Relaxed structures: Fe5Co2MnPtNi

In Fe5Co2MnPtNi, every Fe atom was replaced by Al or Ru. Each began in the structure of Fe5Co2MnPtNi, and the atoms and the lattice relaxed within its symmetry.

Fe5Co2MnPtNi (Pm), spin-polarized, relaxed in PBEsol (Quantum ESPRESSO):
{"group": "Pm", "cell": {"a": 6.315, "b": 2.78, "c": 6.568, "beta": 93.37}, "sites": [["Co", "1b", 0.2814, 0.5, 0.9163], ["Co", "1b", 0.6934, 0.5, 0.0915], ["Fe", "1a", 0.2237, 0, 0.6059], ["Fe", "1a", 0.4024, 0, 0.1978], ["Fe", "1a", 0.5633, 0, 0.8], ["Fe", "1a", 0.8118, 0, 0.376], ["Fe", "1a", 0.9962, 0, 0.0217], ["Mn", "1b", 0.1136, 0.5, 0.307], ["Ni", "1b", 0.5219, 0.5, 0.4827], ["Pt", "1b", 0.8924, 0.5, 0.701]]}

Al5Co2MnPtNi (Pm), held on the lattice of Fe5Co2MnPtNi, spin-polarized, relaxed in PBEsol (Quantum ESPRESSO):
{"group": "Pm", "cell": {"a": 6.316, "b": 2.781, "c": 6.566, "beta": 93.33}, "sites": [["Al", "1a", 0.0024, 0, 0.017], ["Al", "1a", 0.2163, 0, 0.6013], ["Al", "1a", 0.4031, 0, 0.1964], ["Al", "1a", 0.5798, 0, 0.8093], ["Al", "1a", 0.7987, 0, 0.3764], ["Co", "1b", 0.2915, 0.5, 0.9056], ["Co", "1b", 0.6972, 0.5, 0.0889], ["Mn", "1b", 0.1069, 0.5, 0.3086], ["Ni", "1b", 0.509, 0.5, 0.4977], ["Pt", "1b", 0.895, 0.5, 0.6988]]}
